Relaxed structures: Pt2Pd3Zn2

Films of Pt2Pd3Zn2 with (100) faces were cut to different thicknesses. Each has the bulk's composition, and bare surfaces. Indices refer to the conventional cell of the ordered crystal (C2/m). The in-plane lattice was held at the bulk's, and all atoms relaxed.

Pt2Pd3Zn2 (C2/m), relaxed in PBEsol:
{"group": "C2/m", "cell": {"a": 8.748, "b": 3.913, "c": 5.869, "beta": 95.65}, "sites": [["Pd", "2a", 0, 0, 0], ["Pd", "4i", 0.2102, 0.5, 0.1535], ["Pt", "4i", 0.083, 0.5, 0.7032], ["Zn", "4i", 0.1361, 0, 0.4191]]}

The (100) surface of Pt2Pd3Zn2 (C2/m), 4.4 Å film, relaxed in r2SCAN:
7
Lattice="3.9397 0 0 0 5.8832 0 0 0 16.6585" pbc="T T F"
Pd 0 4.705 6.578
Zn 1.97 3.075 7.129
Pt 0 1.408 7.609
Pd 1.97 5.45 8.329
Pt 0 3.61 9.049
Zn 1.97 1.942 9.529
Pd 0 0.313 10.08

The (100) surface of Pt2Pd3Zn2 (C2/m), 4.4 Å film, relaxed in PBEsol:
7
Lattice="3.9126 0 0 0 5.8681 0 0 0 16.6585" pbc="T T F"
Pd 0 4.717 6.592
Zn 1.956 3.071 7.139
Pt 0 1.387 7.633
Pd 1.956 5.436 8.329
Pt 0 3.618 9.026
Zn 1.956 1.934 9.52
Pd 0 0.288 10.067

The (100) surface of Pt2Pd3Zn2 (C2/m), 8.7 Å film, relaxed in r2SCAN:
14
Lattice="3.9397 0 0 0 5.8832 0 0 0 21.0108" pbc="T T F"
Pd 0 4.674 6.566
Zn 1.97 3.071 7.101
Pt 0 1.424 7.605
Pd 1.97 5.491 8.281
Pt 0 3.655 9.045
Zn 1.97 1.91 9.505
Pd 0 0.296 10.157
Pd 1.97 4.289 10.854
Zn 0 2.674 11.506
Pt 1.97 0.93 11.966
Pd 0 4.977 12.73
Pt 1.97 3.161 13.405
Zn 0 1.514 13.91
Pd 1.97 5.794 14.445

The (100) surface of Pt2Pd3Zn2 (C2/m), 8.7 Å film, relaxed in PBEsol:
14
Lattice="3.9126 0 0 0 5.8681 0 0 0 21.0108" pbc="T T F"
Pd 0 4.702 6.605
Zn 1.956 3.081 7.122
Pt 0 1.419 7.641
Pd 1.956 5.482 8.309
Pt 0 3.665 9.054
Zn 1.956 1.917 9.512
Pd 0 0.295 10.163
Pd 1.956 4.278 10.848
Zn 0 2.656 11.499
Pt 1.956 0.908 11.957
Pd 0 4.959 12.702
Pt 1.956 3.155 13.37
Zn 0 1.493 13.888
Pd 1.956 5.739 14.406

The (100) surface of Pt2Pd3Zn2 (C2/m), 13.1 Å film, relaxed in r2SCAN:
21
Lattice="3.9397 0 0 0 5.8832 0 0 0 25.3631" pbc="T T F"
Pd 0 4.663 6.546
Zn 1.97 3.06 7.085
Pt 0 1.402 7.574
Pd 1.97 5.472 8.261
Pt 0 3.628 9.029
Zn 1.97 1.898 9.479
Pd 0 0.283 10.133
Pd 1.97 4.285 10.843
Zn 0 2.668 11.482
Pt 1.97 0.962 11.942
Pd 0 5.018 12.682
Pt 1.97 3.191 13.421
Zn 0 1.484 13.881
Pd 1.97 5.751 14.52
Pd 0 3.869 15.23
Zn 1.97 2.254 15.884
Pt 0 0.524 16.334
Pd 1.97 4.563 17.102
Pt 0 2.75 17.789
Zn 1.97 1.092 18.278
Pd 0 5.373 18.817

The (100) surface of Pt2Pd3Zn2 (C2/m), 13.1 Å film, relaxed in PBEsol:
21
Lattice="3.9126 0 0 0 5.8681 0 0 0 25.3631" pbc="T T F"
Pd 0 4.703 6.607
Zn 1.956 3.08 7.127
Pt 0 1.409 7.636
Pd 1.956 5.476 8.309
Pt 0 3.653 9.055
Zn 1.956 1.916 9.507
Pd 0 0.291 10.165
Pd 1.956 4.287 10.856
Zn 0 2.662 11.491
Pt 1.956 0.949 11.958
Pd 0 5.005 12.682
Pt 1.956 3.192 13.405
Zn 0 1.48 13.872
Pd 1.956 5.723 14.508
Pd 0 3.85 15.198
Zn 1.956 2.225 15.857
Pt 0 0.488 16.308
Pd 1.956 4.534 17.054
Pt 0 2.733 17.727
Zn 1.956 1.061 18.236
Pd 0 5.306 18.756
